Relaxed structures: PbCdTe2

Biaxial strain was applied to PbCdTe2 in the (0001) plane. Positive strain is tensile. Indices refer to the conventional cell of the ordered crystal (R-3m). On the cubic axes of the simpler crystal in which Cd and Pb aren't told apart, (0001) is of the type {111}. The atoms and the rest of the lattice relaxed, so that the only stress is the imposed one.

PbCdTe2 (R-3m), -1.5% biaxial strain in the (0001) plane, relaxed in PBEsol (VASP):
{"group": "R-3m", "cell": {"a": 4.339, "c": 21.855}, "sites": [["Cd", "3b", 0, 0, 0.5], ["Pb", "3a", 0, 0, 0], ["Te", "6c", 0, 0, 0.2425]]}

PbCdTe2 (R-3m), -0.75% biaxial strain in the (0001) plane, relaxed in PBEsol (VASP):
{"group": "R-3m", "cell": {"a": 4.372, "c": 21.67}, "sites": [["Cd", "3b", 0, 0, 0.5], ["Pb", "3a", 0, 0, 0], ["Te", "6c", 0, 0, 0.2425]]}

PbCdTe2 (R-3m), +0.75% biaxial strain in the (0001) plane, relaxed in PBEsol (VASP):
{"group": "R-3m", "cell": {"a": 4.438, "c": 21.298}, "sites": [["Cd", "3b", 0, 0, 0.5], ["Pb", "3a", 0, 0, 0], ["Te", "6c", 0, 0, 0.2426]]}

PbCdTe2 (R-3m), +1.5% biaxial strain in the (0001) plane, relaxed in PBEsol (VASP):
{"group": "R-3m", "cell": {"a": 4.471, "c": 21.111}, "sites": [["Cd", "3b", 0, 0, 0.5], ["Pb", "3a", 0, 0, 0], ["Te", "6c", 0, 0, 0.2426]]}

PbCdTe2 (R-3m), +1.5% biaxial strain in the (0001) plane, other dimensions held, relaxed in PBEsol (VASP):
{"group": "R-3m", "cell": {"a": 4.471, "c": 21.485}, "sites": [["Cd", "3b", 0, 0, 0.5], ["Pb", "3a", 0, 0, 0], ["Te", "6c", 0, 0, 0.2426]]}
